Relaxed structures: ZrTi3N4

The amount of Pb in ZrTi3N4 was varied, by putting it in place of one Ti atom (site 1 of 2) in cells of 32 and 16 atoms. In each cell the atoms and the lattice relaxed.

Pb substituting for Ti (site 1 of 2) in ZrTi3N4 (C2/m), 8.33% Pb, relaxed in PBEsol:
32
Lattice="-5.0836 -4.641 0.0134 -4.1407 1.5418 -5.2779 6.0245 -1.55 -5.3147" pbc="T T T"
N 0.439 -1.565 -9.891
Ti -0.852 -3.107 -9.23
N -2.269 -4.647 -8.581
N -2.282 -1.565 -8.585
Ti -3.651 -3.147 -7.998
Ti 1.336 -1.491 -7.931
N 0.009 -3.092 -7.33
N 0.018 0.021 -7.307
Ti -1.38 -1.532 -6.759
Ti -1.344 -4.679 -6.73
Ti -6.447 -3.178 -6.569
N -2.709 -3.088 -6.27
N 2.399 -1.521 -5.985
N -2.657 -0.056 -5.964
Zr -4.102 -4.62 -5.312
Zr 0.968 -3.088 -5.315
Zr -4.1 1.502 -5.307
Zr -4.128 -1.541 -5.21
N -0.441 -4.733 -4.669
N -5.569 -3.09 -4.57
N -0.409 -1.448 -4.606
Pb -1.92 -3.086 -3.955
Ti 3.274 -1.624 -3.916
Ti -1.766 0.08 -3.901
N -3.305 -4.833 -3.132
N -3.319 -1.358 -3.1
Ti -4.721 -3.117 -2.594
Ti 0.444 -1.555 -2.608
N -0.932 -0.021 -2.013
N -0.881 -3.112 -1.908
Ti -2.356 -1.454 -1.305
N -3.625 -3.098 -0.695

Pb substituting for Ti (site 1 of 2) in ZrTi3N4 (C2/m), 16.7% Pb, relaxed in PBEsol:
16
Lattice="5.1118 1.5868 0.0032 0.0062 6.3248 0.0567 -0.9436 -3.1148 5.3914" pbc="T T T"
N 3.76 3.04 0.668
N 3.837 6.459 0.831
Pb 2.296 4.765 1.408
Ti 2.427 1.596 1.458
N 0.824 3.004 2.149
N 0.839 0.181 2.183
Ti 4.568 3.131 2.727
Ti 4.548 0.159 2.78
N 3.214 1.627 3.382
N 3.303 4.839 3.523
Ti 1.778 3.084 3.916
Ti 1.836 0.096 3.99
N 0.446 1.593 4.498
N 0.542 -1.544 4.66
Zr -0.924 0.017 5.389
Zr -0.843 3.212 5.442
